Relaxed structures: RhNi2Mg3

In RhNi2Mg3, every Ni atom was replaced by Cu, Ir or Pt. Each began in the structure of RhNi2Mg3, and the atoms and the lattice relaxed within its symmetry.

RhNi2Mg3 (P4/mmm), relaxed in rVV10 (VASP):
{"group": "P4/mmm", "cell": {"a": 3.111, "c": 9.063}, "sites": [["Mg", "1d", 0.5, 0.5, 0.5], ["Mg", "2h", 0.5, 0.5, 0.169], ["Ni", "2g", 0, 0, 0.3381], ["Rh", "1a", 0, 0, 0]]}

RhNi2Mg3 (P4/mmm), relaxed in MS-B86bl (VASP):
{"group": "P4/mmm", "cell": {"a": 3.089, "c": 9.039}, "sites": [["Mg", "1d", 0.5, 0.5, 0.5], ["Mg", "2h", 0.5, 0.5, 0.1675], ["Ni", "2g", 0, 0, 0.3368], ["Rh", "1a", 0, 0, 0]]}

RhNi2Mg3 (P4/mmm), relaxed in optB88-vdW (SIESTA):
{"group": "P4/mmm", "cell": {"a": 3.092, "c": 9.041}, "sites": [["Mg", "1d", 0.5, 0.5, 0.5], ["Mg", "2h", 0.5, 0.5, 0.1689], ["Ni", "2g", 0, 0, 0.3384], ["Rh", "1a", 0, 0, 0]]}

RhCu2Mg3 (P4/mmm), relaxed in rVV10 (VASP):
{"group": "P4/mmm", "cell": {"a": 3.162, "c": 9.373}, "sites": [["Cu", "2g", 0, 0, 0.3305], ["Mg", "1d", 0.5, 0.5, 0.5], ["Mg", "2h", 0.5, 0.5, 0.1608], ["Rh", "1a", 0, 0, 0]]}

RhCu2Mg3 (P4/mmm), relaxed in MS-B86bl (VASP):
{"group": "P4/mmm", "cell": {"a": 3.149, "c": 9.302}, "sites": [["Cu", "2g", 0, 0, 0.3288], ["Mg", "1d", 0.5, 0.5, 0.5], ["Mg", "2h", 0.5, 0.5, 0.1601], ["Rh", "1a", 0, 0, 0]]}

RhCu2Mg3 (P4/mmm), relaxed in HSE06 (our DFT code):
{"group": "P4/mmm", "cell": {"a": 3.141, "c": 9.377}, "sites": [["Cu", "2g", 0, 0, 0.3272], ["Mg", "1d", 0.5, 0.5, 0.5], ["Mg", "2h", 0.5, 0.5, 0.1561], ["Rh", "1a", 0, 0, 0]]}

RhCu2Mg3 (P4/mmm), relaxed in optB88-vdW (SIESTA):
{"group": "P4/mmm", "cell": {"a": 3.144, "c": 9.351}, "sites": [["Cu", "2g", 0, 0, 0.3319], ["Mg", "1d", 0.5, 0.5, 0.5], ["Mg", "2h", 0.5, 0.5, 0.1613], ["Rh", "1a", 0, 0, 0]]}

RhIr2Mg3 (P4/mmm), relaxed in PBEsol (our DFT code):
{"group": "P4/mmm", "cell": {"a": 3.077, "c": 9.282}, "sites": [["Ir", "2g", 0, 0, 0.3321], ["Mg", "1d", 0.5, 0.5, 0.5], ["Mg", "2h", 0.5, 0.5, 0.1654], ["Rh", "1a", 0, 0, 0]]}

RhIr2Mg3 (P4/mmm), relaxed in rVV10 (VASP):
{"group": "P4/mmm", "cell": {"a": 3.134, "c": 9.445}, "sites": [["Ir", "2g", 0, 0, 0.3319], ["Mg", "1d", 0.5, 0.5, 0.5], ["Mg", "2h", 0.5, 0.5, 0.1654], ["Rh", "1a", 0, 0, 0]]}

RhIr2Mg3 (P4/mmm), relaxed in MS-B86bl (VASP):
{"group": "P4/mmm", "cell": {"a": 3.093, "c": 9.351}, "sites": [["Ir", "2g", 0, 0, 0.3323], ["Mg", "1d", 0.5, 0.5, 0.5], ["Mg", "2h", 0.5, 0.5, 0.1661], ["Rh", "1a", 0, 0, 0]]}

RhIr2Mg3 (P4/mmm), relaxed in HSE06 (our DFT code):
{"group": "P4/mmm", "cell": {"a": 3.085, "c": 9.256}, "sites": [["Ir", "2g", 0, 0, 0.3323], ["Mg", "1d", 0.5, 0.5, 0.5], ["Mg", "2h", 0.5, 0.5, 0.1666], ["Rh", "1a", 0, 0, 0]]}

RhIr2Mg3 (P4/mmm), relaxed in optB88-vdW (SIESTA):
{"group": "P4/mmm", "cell": {"a": 3.117, "c": 9.393}, "sites": [["Ir", "2g", 0, 0, 0.3325], ["Mg", "1d", 0.5, 0.5, 0.5], ["Mg", "2h", 0.5, 0.5, 0.1663], ["Rh", "1a", 0, 0, 0]]}

RhPt2Mg3 (P4/mmm), relaxed in PBEsol (our DFT code):
{"group": "P4/mmm", "cell": {"a": 3.118, "c": 9.26}, "sites": [["Mg", "1d", 0.5, 0.5, 0.5], ["Mg", "2h", 0.5, 0.5, 0.1601], ["Pt", "2g", 0, 0, 0.3313], ["Rh", "1a", 0, 0, 0]]}

RhPt2Mg3 (P4/mmm), relaxed in rVV10 (VASP):
{"group": "P4/mmm", "cell": {"a": 3.178, "c": 9.42}, "sites": [["Mg", "1d", 0.5, 0.5, 0.5], ["Mg", "2h", 0.5, 0.5, 0.1596], ["Pt", "2g", 0, 0, 0.3311], ["Rh", "1a", 0, 0, 0]]}

RhPt2Mg3 (P4/mmm), relaxed in MS-B86bl (VASP):
{"group": "P4/mmm", "cell": {"a": 3.136, "c": 9.305}, "sites": [["Mg", "1d", 0.5, 0.5, 0.5], ["Mg", "2h", 0.5, 0.5, 0.1609], ["Pt", "2g", 0, 0, 0.3315], ["Rh", "1a", 0, 0, 0]]}

RhPt2Mg3 (P4/mmm), relaxed in HSE06 (our DFT code):
{"group": "P4/mmm", "cell": {"a": 3.122, "c": 9.291}, "sites": [["Mg", "1d", 0.5, 0.5, 0.5], ["Mg", "2h", 0.5, 0.5, 0.1592], ["Pt", "2g", 0, 0, 0.3312], ["Rh", "1a", 0, 0, 0]]}

RhPt2Mg3 (P4/mmm), relaxed in optB88-vdW (SIESTA):
{"group": "P4/mmm", "cell": {"a": 3.168, "c": 9.36}, "sites": [["Mg", "1d", 0.5, 0.5, 0.5], ["Mg", "2h", 0.5, 0.5, 0.1606], ["Pt", "2g", 0, 0, 0.3314], ["Rh", "1a", 0, 0, 0]]}

RhIr2Mg3 (P4/mmm), held on the lattice of RhNi2Mg3, relaxed in r2SCAN (our DFT code):
{"group": "P4/mmm", "cell": {"a": 3.065, "c": 8.985}, "sites": [["Ir", "2g", 0, 0, 0.3322], ["Mg", "1d", 0.5, 0.5, 0.5], ["Mg", "2h", 0.5, 0.5, 0.1656], ["Rh", "1a", 0, 0, 0]]}

RhIr2Mg3 (P4/mmm), held on the lattice of RhNi2Mg3, relaxed in PBEsol (our DFT code):
{"group": "P4/mmm", "cell": {"a": 3.064, "c": 8.932}, "sites": [["Ir", "2g", 0, 0, 0.3323], ["Mg", "1d", 0.5, 0.5, 0.5], ["Mg", "2h", 0.5, 0.5, 0.1651], ["Rh", "1a", 0, 0, 0]]}

RhIr2Mg3 (P4/mmm), held on the lattice of RhNi2Mg3, relaxed in rVV10 (VASP):
{"group": "P4/mmm", "cell": {"a": 3.111, "c": 9.063}, "sites": [["Ir", "2g", 0, 0, 0.332], ["Mg", "1d", 0.5, 0.5, 0.5], ["Mg", "2h", 0.5, 0.5, 0.165], ["Rh", "1a", 0, 0, 0]]}

RhIr2Mg3 (P4/mmm), held on the lattice of RhNi2Mg3, relaxed in MS-B86bl (VASP):
{"group": "P4/mmm", "cell": {"a": 3.091, "c": 9.027}, "sites": [["Ir", "2g", 0, 0, 0.3326], ["Mg", "1d", 0.5, 0.5, 0.5], ["Mg", "2h", 0.5, 0.5, 0.1659], ["Rh", "1a", 0, 0, 0]]}

RhIr2Mg3 (P4/mmm), held on the lattice of RhNi2Mg3, relaxed in HSE06 (our DFT code):
{"group": "P4/mmm", "cell": {"a": 3.064, "c": 8.998}, "sites": [["Ir", "2g", 0, 0, 0.3322], ["Mg", "1d", 0.5, 0.5, 0.5], ["Mg", "2h", 0.5, 0.5, 0.1659], ["Rh", "1a", 0, 0, 0]]}

RhIr2Mg3 (P4/mmm), held on the lattice of RhNi2Mg3, relaxed in optB88-vdW (SIESTA):
{"group": "P4/mmm", "cell": {"a": 3.092, "c": 9.04}, "sites": [["Ir", "2g", 0, 0, 0.3323], ["Mg", "1d", 0.5, 0.5, 0.5], ["Mg", "2h", 0.5, 0.5, 0.1655], ["Rh", "1a", 0, 0, 0]]}
